Relaxed structures: Pd9CuSn2

In Pd9CuSn2, one Sn atom in 4 was replaced by Al, Ga or As. All runs used one cell of 24 atoms, in which the atoms and the lattice relaxed.

Pd9CuSn2 (P4/mmm), relaxed in optPBE-vdW (VASP):
{"group": "P4/mmm", "cell": {"a": 4.039, "c": 11.813}, "sites": [["Cu", "1c", 0.5, 0.5, 0], ["Pd", "1a", 0, 0, 0], ["Pd", "2e", 0, 0.5, 0.5], ["Pd", "2g", 0, 0, 0.3299], ["Pd", "4i", 0, 0.5, 0.1581], ["Sn", "2h", 0.5, 0.5, 0.3255]]}

Pd9CuSn2 (P4/mmm), relaxed in r2SCAN+SOC (our DFT code):
{"group": "P4/mmm", "cell": {"a": 3.99, "c": 11.623}, "sites": [["Cu", "1c", 0.5, 0.5, 0], ["Pd", "1a", 0, 0, 0], ["Pd", "2e", 0, 0.5, 0.5], ["Pd", "2g", 0, 0, 0.3296], ["Pd", "4i", 0, 0.5, 0.1581], ["Sn", "2h", 0.5, 0.5, 0.3253]]}

Pd9CuSn2 (P4/mmm), relaxed in HSE06 (our DFT code):
{"group": "P4/mmm", "cell": {"a": 4.015, "c": 11.496}, "sites": [["Cu", "1c", 0.5, 0.5, 0], ["Pd", "1a", 0, 0, 0], ["Pd", "2e", 0, 0.5, 0.5], ["Pd", "2g", 0, 0, 0.33], ["Pd", "4i", 0, 0.5, 0.1603], ["Sn", "2h", 0.5, 0.5, 0.325]]}

Al substituting for Sn in Pd9CuSn2 (P4/mmm), 1 in 4, relaxed in r2SCAN (our DFT code):
{"group": "I4mm", "cell": {"a": 5.624, "c": 23.02}, "sites": [["Al", "2a", 0, 0, 0.3374], ["Cu", "2a", 0, 0, 0.499], ["Cu", "2a", 0, 0, 0.9984], ["Pd", "4b", 0, 0.5, 0.1657], ["Pd", "4b", 0, 0.5, 0.3356], ["Pd", "4b", 0, 0.5, 0.4988], ["Pd", "8c", 0.2464, 0.2464, 0.4188], ["Pd", "8c", 0.2469, 0.2469, 0.2523], ["Pd", "8c", 0.2499, 0.2499, 0.5789], ["Sn", "2a", 0, 0, 0.1637], ["Sn", "2a", 0, 0, 0.6641], ["Sn", "2a", 0, 0, 0.8372]]}

Al substituting for Sn in Pd9CuSn2 (P4/mmm), 1 in 4, relaxed in PBEsol (our DFT code):
{"group": "I4mm", "cell": {"a": 5.562, "c": 23.05}, "sites": [["Al", "2a", 0, 0, 0.3372], ["Cu", "2a", 0, 0, 0.4991], ["Cu", "2a", 0, 0, 0.9985], ["Pd", "4b", 0, 0.5, 0.1658], ["Pd", "4b", 0, 0.5, 0.3355], ["Pd", "4b", 0, 0.5, 0.4988], ["Pd", "8c", 0.2467, 0.2467, 0.4191], ["Pd", "8c", 0.2472, 0.2472, 0.2522], ["Pd", "8c", 0.2499, 0.2499, 0.5787], ["Sn", "2a", 0, 0, 0.1637], ["Sn", "2a", 0, 0, 0.6642], ["Sn", "2a", 0, 0, 0.8371]]}

Al substituting for Sn in Pd9CuSn2 (P4/mmm), 1 in 4, relaxed in optPBE-vdW (VASP):
{"group": "I4mm", "cell": {"a": 5.689, "c": 23.412}, "sites": [["Al", "2a", 0, 0, 0.3374], ["Cu", "2a", 0, 0, 0.499], ["Cu", "2a", 0, 0, 0.9982], ["Pd", "4b", 0, 0.5, 0.166], ["Pd", "4b", 0, 0.5, 0.3355], ["Pd", "4b", 0, 0.5, 0.4986], ["Pd", "8c", 0.2461, 0.2461, 0.4186], ["Pd", "8c", 0.2465, 0.2465, 0.2526], ["Pd", "8c", 0.2499, 0.2499, 0.5789], ["Sn", "2a", 0, 0, 0.1637], ["Sn", "2a", 0, 0, 0.6643], ["Sn", "2a", 0, 0, 0.8371]]}

Al substituting for Sn in Pd9CuSn2 (P4/mmm), 1 in 4, relaxed in HSE06 (our DFT code):
{"group": "I4mm", "cell": {"a": 5.668, "c": 22.726}, "sites": [["Al", "2a", 0, 0, 0.3381], ["Cu", "2a", 0, 0, 0.4991], ["Cu", "2a", 0, 0, 0.9985], ["Pd", "4b", 0, 0.5, 0.1659], ["Pd", "4b", 0, 0.5, 0.3353], ["Pd", "4b", 0, 0.5, 0.4988], ["Pd", "8c", 0.2464, 0.2464, 0.4178], ["Pd", "8c", 0.247, 0.247, 0.2521], ["Pd", "8c", 0.2499, 0.2499, 0.5799], ["Sn", "2a", 0, 0, 0.1637], ["Sn", "2a", 0, 0, 0.6639], ["Sn", "2a", 0, 0, 0.8373]]}

Ga substituting for Sn in Pd9CuSn2 (P4/mmm), 1 in 4, relaxed in r2SCAN (our DFT code):
{"group": "I4mm", "cell": {"a": 5.635, "c": 22.967}, "sites": [["Cu", "2a", 0, 0, 0.4993], ["Cu", "2a", 0, 0, 0.9984], ["Ga", "2a", 0, 0, 0.3377], ["Pd", "4b", 0, 0.5, 0.1654], ["Pd", "4b", 0, 0.5, 0.3356], ["Pd", "4b", 0, 0.5, 0.499], ["Pd", "8c", 0.2469, 0.2469, 0.4191], ["Pd", "8c", 0.2474, 0.2474, 0.2519], ["Pd", "8c", 0.2497, 0.2497, 0.5789], ["Sn", "2a", 0, 0, 0.1633], ["Sn", "2a", 0, 0, 0.6647], ["Sn", "2a", 0, 0, 0.8372]]}

Ga substituting for Sn in Pd9CuSn2 (P4/mmm), 1 in 4, relaxed in PBEsol (our DFT code):
{"group": "I4mm", "cell": {"a": 5.569, "c": 23.019}, "sites": [["Cu", "2a", 0, 0, 0.4993], ["Cu", "2a", 0, 0, 0.9984], ["Ga", "2a", 0, 0, 0.3374], ["Pd", "4b", 0, 0.5, 0.1655], ["Pd", "4b", 0, 0.5, 0.3355], ["Pd", "4b", 0, 0.5, 0.499], ["Pd", "8c", 0.2471, 0.2471, 0.4193], ["Pd", "8c", 0.2475, 0.2475, 0.2519], ["Pd", "8c", 0.2497, 0.2497, 0.5787], ["Sn", "2a", 0, 0, 0.1634], ["Sn", "2a", 0, 0, 0.6647], ["Sn", "2a", 0, 0, 0.837]]}

Ga substituting for Sn in Pd9CuSn2 (P4/mmm), 1 in 4, relaxed in optPBE-vdW (VASP):
{"group": "I4mm", "cell": {"a": 5.697, "c": 23.398}, "sites": [["Cu", "2a", 0, 0, 0.4993], ["Cu", "2a", 0, 0, 0.9983], ["Ga", "2a", 0, 0, 0.3375], ["Pd", "4b", 0, 0.5, 0.1656], ["Pd", "4b", 0, 0.5, 0.3354], ["Pd", "4b", 0, 0.5, 0.499], ["Pd", "8c", 0.2469, 0.2469, 0.4191], ["Pd", "8c", 0.2473, 0.2473, 0.2519], ["Pd", "8c", 0.2497, 0.2497, 0.5789], ["Sn", "2a", 0, 0, 0.1634], ["Sn", "2a", 0, 0, 0.6647], ["Sn", "2a", 0, 0, 0.837]]}

Ga substituting for Sn in Pd9CuSn2 (P4/mmm), 1 in 4, relaxed in HSE06 (our DFT code):
{"group": "I4mm", "cell": {"a": 5.683, "c": 22.643}, "sites": [["Cu", "2a", 0, 0, 0.4993], ["Cu", "2a", 0, 0, 0.9984], ["Ga", "2a", 0, 0, 0.3382], ["Pd", "4b", 0, 0.5, 0.1656], ["Pd", "4b", 0, 0.5, 0.3353], ["Pd", "4b", 0, 0.5, 0.499], ["Pd", "8c", 0.247, 0.247, 0.4182], ["Pd", "8c", 0.2476, 0.2476, 0.2517], ["Pd", "8c", 0.2497, 0.2497, 0.5799], ["Sn", "2a", 0, 0, 0.1633], ["Sn", "2a", 0, 0, 0.6644], ["Sn", "2a", 0, 0, 0.8373]]}

As substituting for Sn in Pd9CuSn2 (P4/mmm), 1 in 4, relaxed in r2SCAN (our DFT code):
{"group": "I4mm", "cell": {"a": 5.595, "c": 23.496}, "sites": [["As", "2a", 0, 0, 0.3522], ["Cu", "2a", 0, 0, 0.5005], ["Cu", "2a", 0, 0, 0], ["Pd", "4b", 0, 0.5, 0.1648], ["Pd", "4b", 0, 0.5, 0.3333], ["Pd", "4b", 0, 0.5, 0.4992], ["Pd", "8c", 0.2492, 0.2492, 0.2495], ["Pd", "8c", 0.2495, 0.2495, 0.9195], ["Pd", "8c", 0.2499, 0.2499, 0.579], ["Sn", "2a", 0, 0, 0.1627], ["Sn", "2a", 0, 0, 0.6636], ["Sn", "2a", 0, 0, 0.8348]]}

As substituting for Sn in Pd9CuSn2 (P4/mmm), 1 in 4, relaxed in PBEsol (our DFT code):
{"group": "I4mm", "cell": {"a": 5.549, "c": 23.325}, "sites": [["As", "2a", 0, 0, 0.3487], ["Cu", "2a", 0, 0, 0.5002], ["Cu", "2a", 0, 0, 0.9995], ["Pd", "4b", 0, 0.5, 0.1653], ["Pd", "4b", 0, 0.5, 0.3337], ["Pd", "4b", 0, 0.5, 0.499], ["Pd", "8c", 0.2487, 0.2487, 0.2502], ["Pd", "8c", 0.2497, 0.2497, 0.4195], ["Pd", "8c", 0.25, 0.25, 0.5788], ["Sn", "2a", 0, 0, 0.1629], ["Sn", "2a", 0, 0, 0.6634], ["Sn", "2a", 0, 0, 0.8353]]}

As substituting for Sn in Pd9CuSn2 (P4/mmm), 1 in 4, relaxed in optPBE-vdW (VASP):
{"group": "I4mm", "cell": {"a": 5.666, "c": 23.857}, "sites": [["As", "2a", 0, 0, 0.3508], ["Cu", "2a", 0, 0, 0.5004], ["Cu", "2a", 0, 0, 0.9998], ["Pd", "4b", 0, 0.5, 0.1651], ["Pd", "4b", 0, 0.5, 0.3333], ["Pd", "4b", 0, 0.5, 0.4991], ["Pd", "8c", 0.2492, 0.2492, 0.2497], ["Pd", "8c", 0.2496, 0.2496, 0.9195], ["Pd", "8c", 0.2499, 0.2499, 0.079], ["Sn", "2a", 0, 0, 0.163], ["Sn", "2a", 0, 0, 0.6633], ["Sn", "2a", 0, 0, 0.835]]}

As substituting for Sn in Pd9CuSn2 (P4/mmm), 1 in 4, relaxed in r2SCAN+SOC (our DFT code):
{"group": "I4mm", "cell": {"a": 5.595, "c": 23.492}, "sites": [["As", "2a", 0, 0, 0.3521], ["Cu", "2a", 0, 0, 0.5005], ["Cu", "2a", 0, 0, 0.9999], ["Pd", "4b", 0, 0.5, 0.1649], ["Pd", "4b", 0, 0.5, 0.3333], ["Pd", "4b", 0, 0.5, 0.4992], ["Pd", "8c", 0.2492, 0.2492, 0.2495], ["Pd", "8c", 0.2495, 0.2495, 0.9195], ["Pd", "8c", 0.2499, 0.2499, 0.5789], ["Sn", "2a", 0, 0, 0.1627], ["Sn", "2a", 0, 0, 0.6635], ["Sn", "2a", 0, 0, 0.8348]]}

As substituting for Sn in Pd9CuSn2 (P4/mmm), 1 in 4, relaxed in HSE06 (our DFT code):
{"group": "I4mm", "cell": {"a": 5.612, "c": 23.386}, "sites": [["As", "2a", 0, 0, 0.3528], ["Cu", "2a", 0, 0, 0.0002], ["Cu", "2a", 0, 0, 0.5005], ["Pd", "4b", 0, 0.5, 0.1654], ["Pd", "4b", 0, 0.5, 0.3329], ["Pd", "4b", 0, 0.5, 0.499], ["Pd", "8c", 0.249, 0.249, 0.2496], ["Pd", "8c", 0.2497, 0.2497, 0.5802], ["Pd", "8c", 0.2498, 0.2498, 0.418], ["Sn", "2a", 0, 0, 0.1626], ["Sn", "2a", 0, 0, 0.6641], ["Sn", "2a", 0, 0, 0.8341]]}
